Relaxed structures: ZrRhBi

Biaxial strain was applied to ZrRhBi in the (001) plane. Positive strain is tensile. The atoms and the rest of the lattice relaxed, so that the only stress is the imposed one.

ZrRhBi (F-43m), relaxed in SCAN (GPAW):
{"group": "F-43m", "cell": {"a": 6.374}, "sites": [["Bi", "4b", 0, 0, 0.5], ["Rh", "4d", 0.25, 0.25, 0.75], ["Zr", "4a", 0, 0, 0]]}

ZrRhBi (F-43m), -2% biaxial strain in the (001) plane, relaxed in r2SCAN (our DFT code):
{"group": "I-4m2", "cell": {"a": 4.439, "c": 6.527}, "sites": [["Bi", "2b", 0, 0, 0.5], ["Rh", "2c", 0, 0.5, 0.25], ["Zr", "2a", 0, 0, 0]]}

ZrRhBi (F-43m), -2% biaxial strain in the (001) plane, relaxed in PBEsol (our DFT code):
{"group": "I-4m2", "cell": {"a": 4.408, "c": 6.484}, "sites": [["Bi", "2b", 0, 0, 0.5], ["Rh", "2c", 0, 0.5, 0.25], ["Zr", "2a", 0, 0, 0]]}

ZrRhBi (F-43m), -2% biaxial strain in the (001) plane, relaxed in optB88-vdW (VASP):
{"group": "I-4m2", "cell": {"a": 4.464, "c": 6.568}, "sites": [["Bi", "2b", 0, 0, 0.5], ["Rh", "2c", 0, 0.5, 0.25], ["Zr", "2a", 0, 0, 0]]}

ZrRhBi (F-43m), -2% biaxial strain in the (001) plane, relaxed in SCAN (GPAW):
{"group": "I-4m2", "cell": {"a": 4.417, "c": 6.483}, "sites": [["Bi", "2b", 0, 0, 0.5], ["Rh", "2c", 0, 0.5, 0.25], ["Zr", "2a", 0, 0, 0]]}

ZrRhBi (F-43m), -1% biaxial strain in the (001) plane, relaxed in r2SCAN (our DFT code):
{"group": "I-4m2", "cell": {"a": 4.485, "c": 6.465}, "sites": [["Bi", "2b", 0, 0, 0.5], ["Rh", "2c", 0, 0.5, 0.25], ["Zr", "2a", 0, 0, 0]]}

ZrRhBi (F-43m), -1% biaxial strain in the (001) plane, relaxed in PBEsol (our DFT code):
{"group": "I-4m2", "cell": {"a": 4.453, "c": 6.42}, "sites": [["Bi", "2b", 0, 0, 0.5], ["Rh", "2c", 0, 0.5, 0.25], ["Zr", "2a", 0, 0, 0]]}

ZrRhBi (F-43m), -1% biaxial strain in the (001) plane, relaxed in optB88-vdW (VASP):
{"group": "I-4m2", "cell": {"a": 4.509, "c": 6.503}, "sites": [["Bi", "2b", 0, 0, 0.5], ["Rh", "2c", 0, 0.5, 0.25], ["Zr", "2a", 0, 0, 0]]}

ZrRhBi (F-43m), -1% biaxial strain in the (001) plane, relaxed in SCAN (GPAW):
{"group": "I-4m2", "cell": {"a": 4.463, "c": 6.427}, "sites": [["Bi", "2b", 0, 0, 0.5], ["Rh", "2c", 0, 0.5, 0.25], ["Zr", "2a", 0, 0, 0]]}

ZrRhBi (F-43m), +1% biaxial strain in the (001) plane, relaxed in r2SCAN (our DFT code):
{"group": "I-4m2", "cell": {"a": 4.575, "c": 6.351}, "sites": [["Bi", "2b", 0, 0, 0.5], ["Rh", "2c", 0, 0.5, 0.25], ["Zr", "2a", 0, 0, 0]]}

ZrRhBi (F-43m), +1% biaxial strain in the (001) plane, relaxed in PBEsol (our DFT code):
{"group": "I-4m2", "cell": {"a": 4.543, "c": 6.305}, "sites": [["Bi", "2b", 0, 0, 0.5], ["Rh", "2c", 0, 0.5, 0.25], ["Zr", "2a", 0, 0, 0]]}

ZrRhBi (F-43m), +1% biaxial strain in the (001) plane, relaxed in optB88-vdW (VASP):
{"group": "I-4m2", "cell": {"a": 4.6, "c": 6.384}, "sites": [["Bi", "2b", 0, 0, 0.5], ["Rh", "2c", 0, 0.5, 0.25], ["Zr", "2a", 0, 0, 0]]}

ZrRhBi (F-43m), +1% biaxial strain in the (001) plane, relaxed in SCAN (GPAW):
{"group": "I-4m2", "cell": {"a": 4.553, "c": 6.324}, "sites": [["Bi", "2b", 0, 0, 0.5], ["Rh", "2c", 0, 0.5, 0.25], ["Zr", "2a", 0, 0, 0]]}

ZrRhBi (F-43m), +2% biaxial strain in the (001) plane, relaxed in r2SCAN (our DFT code):
{"group": "I-4m2", "cell": {"a": 4.621, "c": 6.3}, "sites": [["Bi", "2b", 0, 0, 0.5], ["Rh", "2c", 0, 0.5, 0.25], ["Zr", "2a", 0, 0, 0]]}

ZrRhBi (F-43m), +2% biaxial strain in the (001) plane, relaxed in PBEsol (our DFT code):
{"group": "I-4m2", "cell": {"a": 4.588, "c": 6.253}, "sites": [["Bi", "2b", 0, 0, 0.5], ["Rh", "2d", 0, 0.5, 0.75], ["Zr", "2a", 0, 0, 0]]}

ZrRhBi (F-43m), +2% biaxial strain in the (001) plane, relaxed in optB88-vdW (VASP):
{"group": "I-4m2", "cell": {"a": 4.646, "c": 6.329}, "sites": [["Bi", "2b", 0, 0, 0.5], ["Rh", "2c", 0, 0.5, 0.25], ["Zr", "2a", 0, 0, 0]]}

ZrRhBi (F-43m), +2% biaxial strain in the (001) plane, relaxed in SCAN (GPAW):
{"group": "I-4m2", "cell": {"a": 4.598, "c": 6.276}, "sites": [["Bi", "2b", 0, 0, 0.5], ["Rh", "2c", 0, 0.5, 0.25], ["Zr", "2a", 0, 0, 0]]}

ZrRhBi (F-43m), +2% biaxial strain in the (001) plane, other dimensions held, relaxed in r2SCAN (our DFT code):
{"group": "I-4m2", "cell": {"a": 4.621, "c": 6.406}, "sites": [["Bi", "2b", 0, 0, 0.5], ["Rh", "2c", 0, 0.5, 0.25], ["Zr", "2a", 0, 0, 0]]}

ZrRhBi (F-43m), +2% biaxial strain in the (001) plane, other dimensions held, relaxed in PBEsol (our DFT code):
{"group": "I-4m2", "cell": {"a": 4.588, "c": 6.361}, "sites": [["Bi", "2b", 0, 0, 0.5], ["Rh", "2d", 0, 0.5, 0.75], ["Zr", "2a", 0, 0, 0]]}

ZrRhBi (F-43m), +2% biaxial strain in the (001) plane, other dimensions held, relaxed in optB88-vdW (VASP):
{"group": "I-4m2", "cell": {"a": 4.646, "c": 6.441}, "sites": [["Bi", "2b", 0, 0, 0.5], ["Rh", "2c", 0, 0.5, 0.25], ["Zr", "2a", 0, 0, 0]]}

ZrRhBi (F-43m), +2% biaxial strain in the (001) plane, other dimensions held, relaxed in SCAN (GPAW):
{"group": "I-4m2", "cell": {"a": 4.598, "c": 6.375}, "sites": [["Bi", "2b", 0, 0, 0.5], ["Rh", "2c", 0, 0.5, 0.25], ["Zr", "2a", 0, 0, 0]]}
